Crystal record: Y2ScZrP4 (P2/m)

The starting structure is a calculated one from the Alexandria database (agm004817949).

Our DFT code relaxed the cell in r2SCAN, with our DFT code's soft PAW datasets, plane waves to 500 eV, Gaussian smearing of 0.1 eV. A copy was also relaxed with PBEsol (our DFT code) and the machine-learned potential PET-OMAD-S.

Computing times, on virtual CPUs of a shared AMD EPYC server
Method | k-points | One run
r2SCAN (our DFT code) | 6×10×6 | 76 s on 1 CPU
PBEsol (our DFT code) | 6×10×6 | 45 s on 1 CPU
OFR2 (VASP) | 6×10×6 | not given
revTPSS (VASP) | 6×10×6 | not given
HSE06 (our DFT code) | 5×8×5 | 54 s on 4 CPUs
PET-OMAD-S | n/a | under 1 s on 1 CPU
One run is the wall time to compute the 8-atom cell from scratch, at fixed geometry with those k-points, plus any analysis of its bands, orbitals and charges, which differs between methods.

The formation energy's elemental references include orthorhombic P. The resistivity is only the part that phonons cause in a perfect, ordered crystal, by the Boltzmann equation with harmonic phonons and no thermal expansion. In tests, half of 74 compounds measured 1.1 to 2 times r2SCAN's value, or 1.2 to 2.1 times PBEsol's, in part from their defects. A quarter measured more, carbides often several times as much, and a few about a third less than was computed. The mean over directions is the inverse of the mean conductivity, and is near a polycrystal's value.

The crystal is monoclinic (P2/m). Its primitive cell in extended XYZ format, in Å:
8
Lattice="6.7055 0 0.0004 0 3.8679 0 -2.2258 0 6.3481" pbc="T T T"
P 0.012 0 4.66
P 4.468 0 1.688
P 1.123 1.934 1.687
P 3.357 1.934 4.662
Sc -1.113 1.934 3.174
Y 0 0 0
Y 3.353 1.934 0
Zr 2.24 0 3.174

Formation energy (eV/atom): r2SCAN gives −1.763, PBEsol gives −1.607, PET-OMAD-S gives −1.599
Volume per atom (Å³): r2SCAN gives 20.58, PBEsol gives 19.82, PET-OMAD-S gives 19.81
Resistivity from phonons at 300 K (mean over directions), in μΩ cm: r2SCAN gives 16.9, PBEsol gives 16.1
Bulk modulus (GPa): PBEsol gives 108, PET-OMAD-S gives 104

It has no band gap in r2SCAN. It has none in HSE06 either.

At 0 K, r2SCAN finds no imaginary vibration in a supercell of 128 atoms.